Relaxed structures: ZrNiSi

One point defect at a time was put into ZrNiSi: Si vacancy; P interstitial. The perfect cell has 24 atoms. Its lattice was held, and the atoms relaxed.

ZrNiSi (Pnma), relaxed in r2SCAN+SOC:
{"group": "Pnma", "cell": {"a": 6.467, "b": 3.799, "c": 7.252}, "sites": [["Ni", "4c", 0.1398, 0.25, 0.5615], ["Si", "4c", 0.2252, 0.75, 0.3886], ["Zr", "4c", 0.0151, 0.25, 0.187]]}

A neutral Si vacancy in ZrNiSi (Pnma), 24-atom cell, relaxed in r2SCAN:
23
Lattice="-6.4669 3.7991 0 6.4669 3.7991 0 0 -3.7991 -7.2522" pbc="T T T"
Ni -2.443 0.95 -6.886
Ni 4.107 0.95 -6.823
Si 1.772 0.95 -6.455
Si -4.735 0.95 -6.402
Zr -0.122 -0.84 -5.792
Zr -0.122 2.74 -5.792
Zr 3.178 2.829 -5.039
Zr -3.289 2.87 -5.039
Si 5.06 0.95 -4.397
Ni 0.98 0.95 -4.067
Ni 0.983 4.749 -4.107
Ni -0.925 -0.9 -3.135
Ni -0.925 2.8 -3.135
Si -4.998 2.837 -2.843
Si 1.469 2.862 -2.843
Zr -3.045 0.95 -2.351
Zr 3.334 0.95 -2.299
Zr 0.077 4.749 -1.37
Zr 0.114 0.95 -1.345
Si -1.799 2.849 -0.753
Si 4.667 2.85 -0.753
Ni -4.174 2.841 -0.477
Ni 2.293 2.858 -0.477

A neutral Si vacancy in ZrNiSi (Pnma), 24-atom cell, relaxed in PBEsol:
23
Lattice="-6.421 3.775 0 6.421 3.775 0 0 -3.775 -7.2211" pbc="T T T"
Ni -2.415 0.944 -6.852
Ni 4.091 0.944 -6.787
Si -4.71 0.944 -6.369
Si 1.765 0.944 -6.413
Zr -0.133 -0.832 -5.778
Zr -0.133 2.719 -5.778
Zr -3.268 2.841 -5.005
Zr 3.153 2.821 -5.005
Si 5.024 0.944 -4.389
Ni 0.975 4.719 -4.085
Ni 0.962 0.944 -4.049
Ni -0.921 -0.889 -3.127
Ni -0.921 2.777 -3.127
Si -4.959 2.82 -2.82
Si 1.462 2.842 -2.82
Zr -3.012 0.944 -2.361
Zr 3.315 0.944 -2.293
Zr 0.085 4.719 -1.358
Zr 0.12 0.944 -1.335
Si -1.786 2.829 -0.766
Si 4.635 2.834 -0.766
Ni -4.15 2.824 -0.473
Ni 2.271 2.838 -0.473

A neutral Si vacancy in ZrNiSi (Pnma), 24-atom cell, relaxed in r2SCAN+SOC:
23
Lattice="-6.4671 3.7995 0 6.4671 3.7995 0 0 -3.7995 -7.2517" pbc="T T T"
Ni -2.443 0.95 -6.886
Ni 4.109 0.95 -6.823
Si 1.773 0.95 -6.456
Si -4.735 0.95 -6.401
Zr -0.122 -0.841 -5.791
Zr -0.122 2.741 -5.791
Zr 3.178 2.828 -5.038
Zr -3.289 2.871 -5.038
Si 5.061 0.95 -4.396
Ni 0.981 0.95 -4.068
Ni 0.984 4.749 -4.107
Ni -0.926 -0.9 -3.134
Ni -0.926 2.799 -3.134
Si -4.999 2.838 -2.843
Si 1.468 2.862 -2.843
Zr -3.046 0.95 -2.351
Zr 3.334 0.95 -2.298
Zr 0.078 4.749 -1.37
Zr 0.114 0.95 -1.345
Si -1.8 2.849 -0.753
Si 4.667 2.85 -0.753
Ni -4.175 2.842 -0.477
Ni 2.292 2.857 -0.477

A neutral P interstitial in ZrNiSi (Pnma), 24-atom cell, relaxed in r2SCAN:
25
Lattice="-6.4669 3.7991 0 6.4669 3.7991 0 0 -3.7991 -7.2522" pbc="T T T"
Ni 3.015 -0.95 -7.161
Ni -2.13 0.902 -6.791
Ni 4.337 0.997 -6.791
Si -4.609 0.947 -6.54
Si 1.858 0.953 -6.54
Zr -0.062 -0.95 -6.093
Zr -0.131 2.849 -6.003
Zr 3.179 2.849 -5.07
Zr -3.326 2.849 -4.79
Si -1.418 0.916 -4.462
Si 5.049 0.983 -4.462
Ni 0.981 0.805 -4.263
Ni -5.486 1.095 -4.263
Si 1.116 2.849 -3.396
Ni -0.952 -0.95 -3.267
Ni -1.229 2.849 -3.202
Si -5.085 2.849 -2.791
Zr -3.274 0.807 -2.279
Zr 3.193 1.092 -2.279
Zr -0.039 0.985 -1.553
Zr -0.039 4.714 -1.553
P 1.478 2.849 -1.164
Si 4.854 2.849 -0.961
Si -1.989 2.849 -0.877
Ni -4.295 2.849 -0.535

A neutral P interstitial in ZrNiSi (Pnma), 24-atom cell, relaxed in PBEsol:
25
Lattice="-6.421 3.775 0 6.421 3.775 0 0 -3.775 -7.2211" pbc="T T T"
Ni 3.003 -0.944 -7.118
Ni -2.109 0.894 -6.76
Ni 4.312 0.993 -6.76
Si -4.58 0.941 -6.511
Si 1.841 0.946 -6.511
Zr -0.064 -0.944 -6.075
Zr -0.137 2.831 -5.98
Zr 3.154 2.831 -5.049
Zr -3.309 2.831 -4.758
Si -1.408 0.912 -4.448
Si 5.013 0.976 -4.448
Ni 0.976 0.789 -4.244
Ni -5.445 1.099 -4.244
Si 1.102 2.831 -3.387
Ni -0.947 -0.944 -3.255
Ni -1.23 2.831 -3.183
Si -5.046 2.831 -2.761
Zr -3.249 0.797 -2.275
Zr 3.172 1.09 -2.275
Zr -0.037 0.981 -1.542
Zr -0.037 4.681 -1.542
P 1.473 2.831 -1.159
Si 4.826 2.831 -0.967
Si -1.975 2.831 -0.882
Ni -4.271 2.831 -0.533

A neutral P interstitial in ZrNiSi (Pnma), 24-atom cell, relaxed in r2SCAN+SOC:
25
Lattice="-6.4671 3.7995 0 6.4671 3.7995 0 0 -3.7995 -7.2517" pbc="T T T"
Ni 3.014 -0.95 -7.161
Ni -2.13 0.903 -6.789
Ni 4.337 0.997 -6.789
Si -4.609 0.947 -6.54
Si 1.858 0.953 -6.54
Zr -0.062 -0.95 -6.092
Zr -0.13 2.85 -6.002
Zr 3.18 2.85 -5.07
Zr -3.326 2.85 -4.79
Si -1.417 0.917 -4.461
Si 5.05 0.983 -4.461
Ni 0.982 0.806 -4.264
Ni -5.485 1.094 -4.264
Si 1.117 2.85 -3.396
Ni -0.954 -0.95 -3.266
Ni -1.229 2.85 -3.202
Si -5.086 2.85 -2.792
Zr -3.275 0.808 -2.279
Zr 3.193 1.092 -2.279
Zr -0.04 0.985 -1.552
Zr -0.04 4.714 -1.552
P 1.477 2.85 -1.164
Si 4.855 2.85 -0.961
Si -1.989 2.85 -0.876
Ni -4.297 2.85 -0.537
